Relaxed structures: TaS2

Biaxial strain was applied to TaS2 in the (0001) plane. Positive strain is tensile. The atoms and the rest of the lattice relaxed, so that the only stress is the imposed one.

TaS2 (R3m), relaxed in BEEF-vdW (VASP):
{"group": "R3m", "cell": {"a": 3.343, "c": 19.623}, "sites": [["S", "3a", 0, 0, 0.2536], ["S", "3a", 0, 0, 0.4132], ["Ta", "3a", 0, 0, 0]]}

TaS2 (R3m), -1% biaxial strain in the (0001) plane, relaxed in r2SCAN+D3(BJ) (VASP):
{"group": "R3m", "cell": {"a": 3.288, "c": 18.349}, "sites": [["S", "3a", 0, 0, 0.5815], ["S", "3a", 0, 0, 0.7517], ["Ta", "3a", 0, 0, 0]]}

TaS2 (R3m), -1% biaxial strain in the (0001) plane, relaxed in rev-vdW-DF2 (VASP):
{"group": "R3m", "cell": {"a": 3.284, "c": 18.274}, "sites": [["S", "3a", 0, 0, 0.2469], ["S", "3a", 0, 0, 0.4199], ["Ta", "3a", 0, 0, 0]]}

TaS2 (R3m), -1% biaxial strain in the (0001) plane, relaxed in BEEF-vdW (VASP):
{"group": "R3m", "cell": {"a": 3.31, "c": 19.668}, "sites": [["S", "3a", 0, 0, 0.5865], ["S", "3a", 0, 0, 0.7468], ["Ta", "3a", 0, 0, 0]]}

TaS2 (R3m), -1% biaxial strain in the (0001) plane, relaxed in LDA (SIESTA):
{"group": "R3m", "cell": {"a": 3.234, "c": 17.563}, "sites": [["S", "3a", 0, 0, 0.5773], ["S", "3a", 0, 0, 0.7558], ["Ta", "3a", 0, 0, 0.0001]]}

TaS2 (R3m), -0.5% biaxial strain in the (0001) plane, relaxed in r2SCAN+D3(BJ) (VASP):
{"group": "R3m", "cell": {"a": 3.304, "c": 18.327}, "sites": [["S", "3a", 0, 0, 0.2485], ["S", "3a", 0, 0, 0.4184], ["Ta", "3a", 0, 0, 0]]}

TaS2 (R3m), -0.5% biaxial strain in the (0001) plane, relaxed in rev-vdW-DF2 (VASP):
{"group": "R3m", "cell": {"a": 3.301, "c": 18.251}, "sites": [["S", "3a", 0, 0, 0.5803], ["S", "3a", 0, 0, 0.7529], ["Ta", "3a", 0, 0, 0]]}

TaS2 (R3m), -0.5% biaxial strain in the (0001) plane, relaxed in BEEF-vdW (VASP):
{"group": "R3m", "cell": {"a": 3.327, "c": 19.648}, "sites": [["S", "3a", 0, 0, 0.5867], ["S", "3a", 0, 0, 0.7466], ["Ta", "3a", 0, 0, 0]]}

TaS2 (R3m), -0.5% biaxial strain in the (0001) plane, relaxed in LDA (SIESTA):
{"group": "R3m", "cell": {"a": 3.25, "c": 17.534}, "sites": [["S", "3a", 0, 0, 0.5775], ["S", "3a", 0, 0, 0.7557], ["Ta", "3a", 0, 0, 0.0001]]}

TaS2 (R3m), +0.5% biaxial strain in the (0001) plane, relaxed in r2SCAN+D3(BJ) (VASP):
{"group": "R3m", "cell": {"a": 3.338, "c": 18.285}, "sites": [["S", "3a", 0, 0, 0.582], ["S", "3a", 0, 0, 0.7512], ["Ta", "3a", 0, 0, 0]]}

TaS2 (R3m), +0.5% biaxial strain in the (0001) plane, relaxed in rev-vdW-DF2 (VASP):
{"group": "R3m", "cell": {"a": 3.334, "c": 18.21}, "sites": [["S", "3a", 0, 0, 0.5807], ["S", "3a", 0, 0, 0.7525], ["Ta", "3a", 0, 0, 0.0001]]}

TaS2 (R3m), +0.5% biaxial strain in the (0001) plane, relaxed in BEEF-vdW (VASP):
{"group": "R3m", "cell": {"a": 3.36, "c": 19.598}, "sites": [["S", "3a", 0, 0, 0.587], ["S", "3a", 0, 0, 0.7462], ["Ta", "3a", 0, 0, 0]]}

TaS2 (R3m), +0.5% biaxial strain in the (0001) plane, relaxed in LDA (SIESTA):
{"group": "R3m", "cell": {"a": 3.283, "c": 17.471}, "sites": [["S", "3a", 0, 0, 0.2447], ["S", "3a", 0, 0, 0.4222], ["Ta", "3a", 0, 0, 0.9999]]}

TaS2 (R3m), +1% biaxial strain in the (0001) plane, relaxed in r2SCAN+D3(BJ) (VASP):
{"group": "R3m", "cell": {"a": 3.354, "c": 18.261}, "sites": [["S", "3a", 0, 0, 0.5822], ["S", "3a", 0, 0, 0.751], ["Ta", "3a", 0, 0, 0]]}

TaS2 (R3m), +1% biaxial strain in the (0001) plane, relaxed in rev-vdW-DF2 (VASP):
{"group": "R3m", "cell": {"a": 3.351, "c": 18.179}, "sites": [["S", "3a", 0, 0, 0.2477], ["S", "3a", 0, 0, 0.4192], ["Ta", "3a", 0, 0, 0.9999]]}

TaS2 (R3m), +1% biaxial strain in the (0001) plane, relaxed in LDA (GPAW):
{"group": "R3m", "cell": {"a": 3.299, "c": 17.587}, "sites": [["S", "3a", 0, 0, 0.5789], ["S", "3a", 0, 0, 0.7542], ["Ta", "3a", 0, 0, 0.0001]]}

TaS2 (R3m), +1% biaxial strain in the (0001) plane, relaxed in BEEF-vdW (VASP):
{"group": "R3m", "cell": {"a": 3.377, "c": 19.572}, "sites": [["S", "3a", 0, 0, 0.5871], ["S", "3a", 0, 0, 0.7461], ["Ta", "3a", 0, 0, 0]]}

TaS2 (R3m), +1% biaxial strain in the (0001) plane, other dimensions held, relaxed in r2SCAN+D3(BJ) (VASP):
{"group": "R3m", "cell": {"a": 3.354, "c": 18.306}, "sites": [["S", "3a", 0, 0, 0.5823], ["S", "3a", 0, 0, 0.7508], ["Ta", "3a", 0, 0, 0]]}

TaS2 (R3m), +1% biaxial strain in the (0001) plane, other dimensions held, relaxed in rev-vdW-DF2 (VASP):
{"group": "R3m", "cell": {"a": 3.351, "c": 18.229}, "sites": [["S", "3a", 0, 0, 0.2479], ["S", "3a", 0, 0, 0.419], ["Ta", "3a", 0, 0, 0]]}

TaS2 (R3m), +1% biaxial strain in the (0001) plane, other dimensions held, relaxed in BEEF-vdW (VASP):
{"group": "R3m", "cell": {"a": 3.377, "c": 19.622}, "sites": [["S", "3a", 0, 0, 0.5873], ["S", "3a", 0, 0, 0.7459], ["Ta", "3a", 0, 0, 0]]}

TaS2 (R3m), +1% biaxial strain in the (0001) plane, other dimensions held, relaxed in LDA (SIESTA):
{"group": "R3m", "cell": {"a": 3.299, "c": 17.501}, "sites": [["S", "3a", 0, 0, 0.5782], ["S", "3a", 0, 0, 0.7549], ["Ta", "3a", 0, 0, 0.0001]]}
